Relaxed structures: SnO

Sheets with different numbers of (001) layers were taken from layered SnO, stacked as in the bulk. Each sheet stands free in vacuum, and its atoms and in-plane lattice relaxed.

A sheet of SnO (P4/nmm), 1 layer, relaxed in rev-vdW-DF2 (VASP):
4
Lattice="3.8102 0 0 0 3.8102 0 0 0 15.3199" pbc="T T F"
Sn 1.905 0 6.473
O 0 0 7.66
O 1.905 1.905 7.66
Sn 0 1.905 8.847

A sheet of SnO (P4/nmm), 1 layer, relaxed in LDA (SIESTA):
4
Lattice="3.7805 0 0 0 3.7805 0 0 0 15.3199" pbc="T T F"
Sn 1.89 0 6.475
O 0 0 7.66
O 1.89 1.89 7.66
Sn 0 1.89 8.845

A sheet of SnO (P4/nmm), 2 layers, relaxed in rev-vdW-DF2 (VASP):
8
Lattice="3.8257 0 0 0 3.8257 0 0 0 20.1648" pbc="T T F"
Sn 1.913 0 6.452
O 0 0 7.63
O 1.913 1.913 7.63
Sn 0 1.913 8.802
Sn 1.913 0 11.362
O 0 0 12.535
O 1.913 1.913 12.535
Sn 0 1.913 13.713

A sheet of SnO (P4/nmm), 2 layers, relaxed in LDA (SIESTA):
8
Lattice="3.7967 0 0 0 3.7967 0 0 0 20.1648" pbc="T T F"
Sn 1.898 0 6.567
O 0 0 7.741
O 1.898 1.898 7.741
Sn 0 1.898 8.91
Sn 1.898 0 11.255
O 0 0 12.424
O 1.898 1.898 12.424
Sn 0 1.898 13.598

A sheet of SnO (P4/nmm), 3 layers, relaxed in rev-vdW-DF2 (VASP):
12
Lattice="3.8315 0 0 0 3.8315 0 0 0 25.0097" pbc="T T F"
Sn 1.916 0 6.425
O 0 0 7.601
O 1.916 1.916 7.601
Sn 0 1.916 8.772
Sn 1.916 0 11.339
O 0 0 12.505
O 1.916 1.916 12.505
Sn 0 1.916 13.671
Sn 1.916 0 16.238
O 0 0 17.409
O 1.916 1.916 17.409
Sn 0 1.916 18.585

A sheet of SnO (P4/nmm), 3 layers, relaxed in LDA (SIESTA):
12
Lattice="3.8002 0 0 0 3.8002 0 0 0 25.0097" pbc="T T F"
Sn 1.9 0 6.655
O 0 0 7.828
O 1.9 1.9 7.828
Sn 0 1.9 8.996
Sn 1.9 0 11.343
O 0 0 12.505
O 1.9 1.9 12.505
Sn 0 1.9 13.667
Sn 1.9 0 16.014
O 0 0 17.182
O 1.9 1.9 17.182
Sn 0 1.9 18.355

A sheet of SnO (P4/nmm), 5 layers, relaxed in rev-vdW-DF2 (VASP):
20
Lattice="3.837 0 0 0 3.837 0 0 0 34.6996" pbc="T T F"
Sn 1.919 0 6.418
O 0 0 7.592
O 1.919 1.919 7.592
Sn 0 1.919 8.761
Sn 1.919 0 11.312
O 0 0 12.476
O 1.919 1.919 12.476
Sn 0 1.919 13.639
Sn 1.919 0 16.186
O 0 0 17.35
O 1.919 1.919 17.35
Sn 0 1.919 18.513
Sn 1.919 0 21.06
O 0 0 22.224
O 1.919 1.919 22.224
Sn 0 1.919 23.387
Sn 1.919 0 25.939
O 0 0 27.108
O 1.919 1.919 27.108
Sn 0 1.919 28.282

A sheet of SnO (P4/nmm), 5 layers, relaxed in LDA (SIESTA):
20
Lattice="3.8033 0 0 0 3.8033 0 0 0 34.6996" pbc="T T F"
Sn 1.902 0 6.838
O 0 0 8.009
O 1.902 1.902 8.009
Sn 0 1.902 9.177
Sn 1.902 0 11.522
O 0 0 12.683
O 1.902 1.902 12.683
Sn 0 1.902 13.845
Sn 1.902 0 16.188
O 0 0 17.35
O 1.902 1.902 17.35
Sn 0 1.902 18.512
Sn 1.902 0 20.855
O 0 0 22.017
O 1.902 1.902 22.017
Sn 0 1.902 23.178
Sn 1.902 0 25.523
O 0 0 26.69
O 1.902 1.902 26.69
Sn 0 1.902 27.862
